Magnetic moments of Rb2Mn2O3F2 (C2/m)

The starting structure is that of K2Al2O3F2 (C2/m), with Al replaced by Mn, and K replaced by Rb.

Method
VASP relaxed the atoms and the lattice in PBE+U, with PBE PAW potentials (O, F, Mn_pv, Rb_sv), a 520 eV cutoff, Gaussian smearing of 0.05 eV, U = 3.9 eV on Mn d and 3×3×3 k-points along the computed cell's own vectors. r2SCAN was run once at that geometry, with no U, from the same starting spins. The spins are collinear and spin–orbit coupling is left out, so no moment has an orbital part. An atom's moment is the part within a sphere round it, so the atoms' moments needn't add up to the cell's. In a test, such moments on V to Ni lay typically 0.2 to 0.4 μB from measured ordered moments. In a test, a search of spin orders like the one below ended with antiparallel spins for three in four known antiferromagnets, and with parallel ones for seven in eight ferromagnets.

Computing times, on virtual CPUs of a shared Intel Xeon server
Method | k-points | Work | Runs | Total CPU time
PBE+U (VASP) | 3×3×3 | 1 cell of 18 atoms, relaxed | 10 | 3.2 h
r2SCAN (VASP) | 3×3×3 | 1 cell of 18 atoms, fixed geometry | 1 | 52 min
A total includes any relaxation, mostly from another method's geometry, and further runs for band edges, spin states, other properties or references, whose cells and meshes can differ.

In a metal, r2SCAN tends to overstate moments. The PBE+U formation energy is against the pure elements, each relaxed by the same method but with no U on Mn. It includes the fitted corrections of Wang et al. (2021) that the Materials Project uses: −0.687 eV for each O, −0.462 eV for each F and −1.668 eV for each Mn. In a test on known compounds, such values lay typically 0.05 eV per atom from measured enthalpies, and over 0.18 in one case of ten. It doesn't show whether the crystal is stable against other compounds.

Results
Net spin moment of the 18-atom cell: PBE+U gives 16.00 μB, r2SCAN gives 16.00 μB
Formation energy: PBE+U gives −2.218 eV/atom
Volume: PBE+U gives 19.93 Å³ per atom

In PBE+U the state given has parallel spins, and no gap or one of under 0.1 eV. Its spins started with sizes of 5 μB on Mn. The crystal was first relaxed from a start with parallel spins, and two other patterns of signs were then tried at that geometry. The first state is the one given. The nearest other had antiparallel spins that cancel, and lay 162 meV per atom of Mn above it. An order that wasn't tried may lie lower. The relaxation kept the symmetry of the atoms and their starting spins. Any distortions of under 0.02 Å were then averaged out.

Structure
The crystal is monoclinic, C2/m (No. 12), with a = 12.122 Å, b = 8.765 Å, c = 6.754 Å, β = 91.4°. These and the sites are of the conventional cell, and the computed one has 18 atoms.

Element | Site | Position | Spin moment in PBE+U (μB) | Spin moment in r2SCAN (μB)
O | 4e | 1/4, 1/4, 0 | −0.12 | −0.02
O | 4i | 0.1142, 0, 0.2261 | −0.12 | −0.02
O | 4g | 0, 0.2695, 0 | −0.11 | 0.00
F | 8j | 0.1337, 0.3169, 0.4003 | 0.04 | 0.06
Mn | 8j | 0.1251, 0.2023, 0.1433 | 3.98 | 3.77
Rb | 4i | 0.1687, 0, 0.6499 | 0.00 | 0.00
Rb | 4i | 0.4111, 0, 0.2709 | 0.00 | 0.00